Relaxed structures: TmC3O6H3

The amount of S in TmC3O6H3 was varied, by putting it in place of one O atom (3-fold site) in cells of 52, 26 and 13 atoms. In each cell the atoms and the lattice relaxed.

TmC3O6H3 (R3m), spin-polarized, relaxed in PBEsol (our DFT code):
{"group": "R3m", "cell": {"a": 10.34, "c": 3.9}, "sites": [["C", "9b", 0.0257, 0.5129, 0.1216], ["H", "9b", 0.1722, 0.3444, 0.1823], ["O", "9b", 0.0839, 0.1678, 0.5087], ["O", "9b", 0.2027, 0.4054, 0.6861], ["Tm", "3a", 0, 0, 0.9996]]}

TmC3O6H3 (R3m), spin-polarized, relaxed in r2SCAN (our DFT code):
{"group": "R3m", "cell": {"a": 10.301, "c": 3.939}, "sites": [["C", "9b", 0.025, 0.5125, 0.1205], ["H", "9b", 0.1724, 0.3448, 0.1885], ["O", "9b", 0.0842, 0.1685, 0.5068], ["O", "9b", 0.203, 0.4059, 0.6829], ["Tm", "3a", 0, 0, 0.9997]]}

S substituting for O (3-fold site) in TmC3O6H3 (R3m), 16.7% S, spin-polarized, relaxed in PBEsol (our DFT code):
13
Lattice="0.0056 -0.0032 4.0483 5.4069 2.6398 1.3571 -5.8187 3.3594 1.3341" pbc="T T T"
C -0.338 2.752 1.848
H -2.51 1.449 2.113
O -0.066 1.518 2.061
H 2.56 1.451 2.136
O -0.561 3.607 2.738
C -2.8 1.617 3.17
C 2.855 1.557 3.205
S -4.242 2.449 3.345
Tm -0.1 0.058 4.053
O -2.076 1.199 4.101
O 2.003 1.322 4.095
H -0.388 3.057 4.828
O -1.76 5.297 4.752

S substituting for O (3-fold site) in TmC3O6H3 (R3m), 16.7% S, spin-polarized, relaxed in r2SCAN (VASP):
13
Lattice="-0.0129 0.0074 4.0707 5.3887 2.6456 1.347 -5.8047 3.3513 1.3768" pbc="T T T"
C -0.368 2.747 1.863
O -0.064 1.515 2.069
H -2.495 1.44 2.156
H 2.528 1.501 2.158
O -0.607 3.591 2.761
C -2.784 1.608 3.196
C 2.826 1.591 3.21
S -4.212 2.432 3.397
Tm -0.1 0.058 4.065
O -2.052 1.185 4.128
O 1.976 1.376 4.108
O -1.76 5.295 4.792
H -0.452 3.057 4.882
